Relaxed structures: PdSe2

Hydrostatic pressure was applied to PdSe2. The atoms and the lattice relaxed at each pressure.

PdSe2 (started in Pa-3), at 4 GPa, relaxed in PBEsol (VASP):
{"group": "Pbca", "cell": {"a": 6.072, "b": 6.073, "c": 6.072}, "sites": [["Pd", "4a", 0, 0, 0], ["Se", "8c", 0.1181, 0.1181, 0.6181]]}

PdSe2 (Pa-3), at 8 GPa, relaxed in PBEsol (VASP):
{"group": "Pa-3", "cell": {"a": 6.012}, "sites": [["Pd", "4b", 0, 0, 0.5], ["Se", "8c", 0.119, 0.119, 0.119]]}

PdSe2 (Pa-3), at 8 GPa, relaxed in SG4 (VASP):
{"group": "Pa-3", "cell": {"a": 5.996}, "sites": [["Pd", "4b", 0, 0, 0.5], ["Se", "8c", 0.1192, 0.1192, 0.1192]]}

PdSe2 (started in Pa-3), at 16 GPa, relaxed in PBEsol (VASP):
{"group": "Pbca", "cell": {"a": 5.908, "b": 5.909, "c": 5.908}, "sites": [["Pd", "4a", 0, 0, 0], ["Se", "8c", 0.1229, 0.1229, 0.6229]]}

PdSe2 (started in Pa-3), at 16 GPa, relaxed in SG4 (VASP):
{"group": "Pbca", "cell": {"a": 5.892, "b": 5.894, "c": 5.896}, "sites": [["Pd", "4a", 0, 0, 0], ["Se", "8c", 0.1231, 0.6232, 0.1232]]}
